Relaxed structures: WMo3S8

Biaxial strain was applied to WMo3S8 in the (010) plane. Positive strain is tensile. Indices refer to the conventional cell of the ordered crystal (Imm2). On the hexagonal axes of the simpler crystal in which Mo and W aren't told apart, (010) is of the type {0001}. The atoms and the rest of the lattice relaxed, so that the only stress is the imposed one.

WMo3S8 (Imm2), -0.75% biaxial strain in the (010) plane, relaxed in PBE+D3(BJ) (VASP):
{"group": "Imm2", "cell": {"a": 3.126, "b": 24.226, "c": 5.415}, "sites": [["Mo", "2a", 0, 0, 0.6676], ["Mo", "4d", 0, 0.25, 0.3332], ["S", "4d", 0, 0.0652, 0.3336], ["S", "4d", 0, 0.1851, 0.6666], ["S", "4d", 0, 0.3149, 0.6665], ["S", "4d", 0, 0.4348, 0.3333], ["W", "2b", 0, 0.5, 0.6659]]}

WMo3S8 (Imm2), -2.25% biaxial strain in the (010) plane, relaxed in PBE+D3(BJ) (VASP):
{"group": "Imm2", "cell": {"a": 3.079, "b": 24.35, "c": 5.333}, "sites": [["Mo", "2a", 0, 0, 0.6676], ["Mo", "4d", 0, 0.25, 0.3331], ["S", "4d", 0, 0.0655, 0.334], ["S", "4d", 0, 0.1847, 0.6665], ["S", "4d", 0, 0.3153, 0.6664], ["S", "4d", 0, 0.4345, 0.3332], ["W", "2b", 0, 0.5, 0.6661]]}

WMo3S8 (Imm2), -2.25% biaxial strain in the (010) plane, other dimensions held, relaxed in PBE+D3(BJ) (VASP):
{"group": "Imm2", "cell": {"a": 3.079, "b": 24.163, "c": 5.333}, "sites": [["Mo", "2a", 0, 0, 0.6676], ["Mo", "4d", 0, 0.25, 0.3332], ["S", "4d", 0, 0.066, 0.3339], ["S", "4d", 0, 0.1843, 0.6666], ["S", "4d", 0, 0.3157, 0.6664], ["S", "4d", 0, 0.434, 0.3331], ["W", "2b", 0, 0.5, 0.666]]}
